Relaxed structures: Ti2WMoC4

Biaxial strain was applied to Ti2WMoC4 in the (001) plane. Positive strain is tensile. Indices refer to the conventional cell of the ordered crystal (C2/m). The atoms and the rest of the lattice relaxed, so that the only stress is the imposed one.

Ti2WMoC4 (C2/m), relaxed in PBE (VASP):
{"group": "C2/m", "cell": {"a": 10.242, "b": 3.064, "c": 5.31, "beta": 99.94}, "sites": [["C", "4i", 0.1259, 0, 0.3776], ["C", "4i", 0.1265, 0.5, 0.8732], ["Mo", "2a", 0, 0, 0], ["Ti", "4i", 0.2481, 0.5, 0.2485], ["W", "2d", 0, 0.5, 0.5]]}

Ti2WMoC4 (C2/m), +1% biaxial strain in the (001) plane, relaxed in r2SCAN (VASP):
{"group": "C2/m", "cell": {"a": 10.337, "b": 3.09, "c": 5.276, "beta": 99.94}, "sites": [["C", "4i", 0.1255, 0, 0.3782], ["C", "4i", 0.1264, 0.5, 0.8732], ["Mo", "2a", 0, 0, 0], ["Ti", "4i", 0.2481, 0.5, 0.2487], ["W", "2d", 0, 0.5, 0.5]]}

Ti2WMoC4 (C2/m), +1% biaxial strain in the (001) plane, relaxed in PBE (VASP):
{"group": "C2/m", "cell": {"a": 10.345, "b": 3.095, "c": 5.283, "beta": 99.92}, "sites": [["C", "4i", 0.1256, 0, 0.3779], ["C", "4i", 0.1264, 0.5, 0.8735], ["Mo", "2a", 0, 0, 0], ["Ti", "4i", 0.2482, 0.5, 0.2487], ["W", "2d", 0, 0.5, 0.5]]}

Ti2WMoC4 (C2/m), +2% biaxial strain in the (001) plane, relaxed in r2SCAN (VASP):
{"group": "C2/m", "cell": {"a": 10.439, "b": 3.12, "c": 5.252, "beta": 99.99}, "sites": [["C", "4i", 0.1252, 0, 0.3785], ["C", "4i", 0.1262, 0.5, 0.8735], ["Mo", "2a", 0, 0, 0], ["Ti", "4i", 0.2482, 0.5, 0.2488], ["W", "2d", 0, 0.5, 0.5]]}

Ti2WMoC4 (C2/m), +2% biaxial strain in the (001) plane, relaxed in PBE (VASP):
{"group": "C2/m", "cell": {"a": 10.447, "b": 3.125, "c": 5.258, "beta": 99.94}, "sites": [["C", "4i", 0.1253, 0, 0.3781], ["C", "4i", 0.1262, 0.5, 0.8739], ["Mo", "2a", 0, 0, 0], ["Ti", "4i", 0.2483, 0.5, 0.2489], ["W", "2d", 0, 0.5, 0.5]]}

Ti2WMoC4 (C2/m), +3% biaxial strain in the (001) plane, relaxed in r2SCAN (VASP):
{"group": "C2/m", "cell": {"a": 10.541, "b": 3.151, "c": 5.228, "beta": 100.09}, "sites": [["C", "4i", 0.1249, 0, 0.3788], ["C", "4i", 0.1261, 0.5, 0.8739], ["Mo", "2a", 0, 0, 0], ["Ti", "4i", 0.2483, 0.5, 0.249], ["W", "2d", 0, 0.5, 0.5]]}

Ti2WMoC4 (C2/m), +3% biaxial strain in the (001) plane, relaxed in PBE (VASP):
{"group": "C2/m", "cell": {"a": 10.55, "b": 3.156, "c": 5.234, "beta": 100.0}, "sites": [["C", "4i", 0.125, 0, 0.3785], ["C", "4i", 0.126, 0.5, 0.8742], ["Mo", "2a", 0, 0, 0], ["Ti", "4i", 0.2483, 0.5, 0.249], ["W", "2d", 0, 0.5, 0.5]]}

Ti2WMoC4 (C2/m), +3% biaxial strain in the (001) plane, other dimensions held, relaxed in r2SCAN (VASP):
{"group": "C2/m", "cell": {"a": 10.541, "b": 3.151, "c": 5.307, "beta": 100.22}, "sites": [["C", "4i", 0.1246, 0, 0.3787], ["C", "4i", 0.1258, 0.5, 0.8732], ["Mo", "2a", 0, 0, 0], ["Ti", "4i", 0.2481, 0.5, 0.2488], ["W", "2d", 0, 0.5, 0.5]]}

Ti2WMoC4 (C2/m), +3% biaxial strain in the (001) plane, other dimensions held, relaxed in PBE (VASP):
{"group": "C2/m", "cell": {"a": 10.55, "b": 3.156, "c": 5.315, "beta": 100.23}, "sites": [["C", "4i", 0.1247, 0, 0.3784], ["C", "4i", 0.1258, 0.5, 0.8736], ["Mo", "2a", 0, 0, 0], ["Ti", "4i", 0.2481, 0.5, 0.2488], ["W", "2d", 0, 0.5, 0.5]]}
